Crystal record: BaSrLi4 (Immm)

BaSrLi4 was derived from BaSrCu4 (Immm) by replacing Cu by Ni, then replacing Ni by Li.

Structure relaxed by r2SCAN in a DFT program. Relaxed separately: PBEsol and the machine-learned potential MACE-MPA-0.

Computing times, on virtual CPUs of a shared Intel Xeon server
Method | k-points | One run
r2SCAN | 11×11×11 | 5.5 min on 1 CPU
PBEsol | 11×11×11 | 2.9 min on 1 CPU
r2SCAN+rVV10 | 11×11×11 | 2 min on 1 CPU
MACE-MPA-0 | n/a | under 1 s on 1 CPU
One run is the wall time to compute the 6-atom cell from scratch, at fixed geometry with those k-points, plus any analysis of its bands, orbitals and charges, which differs between methods.

The cell's proportions changed by 37% as it relaxed. A machine-learned potential finds that this structure, once disturbed, distorts and gains at least 37 meV per atom. The density of states is a broadened average over interpolated bands, and can be 20% or more from the value at the Fermi level itself.

Orthorhombic, Immm (No. 71), with a = 5.299 Å, b = 9.066 Å, c = 9.160 Å
Li 8l (0, 0.241, 0.333)
Sr 2d (0, 1/2, 0)
Ba 2a (0, 0, 0)

At 0 K, r2SCAN finds it unstable, with imaginary vibration at the zone centre (down to 60i cm⁻¹). In r2SCAN it is unstable against its elements.

Property | r2SCAN | PBEsol | MACE-MPA-0
Formation energy (eV/atom) | 0.045 | 0.059 | 0.058
Volume per atom (Å³) | 36.67 | 34.37 | 35.72
Bulk modulus (GPa) | n/a | 12 | 12
Density of states at E_F (states/eV per atom) | 0.70 | 0.74 | n/a
Shear modulus (GPa) | n/a | 7 | 7
Debye temperature from elasticity (K) | n/a | 188 | 185
Highest phonon at Γ (cm⁻¹) | 287 | 285 | 291

It has no band gap in r2SCAN.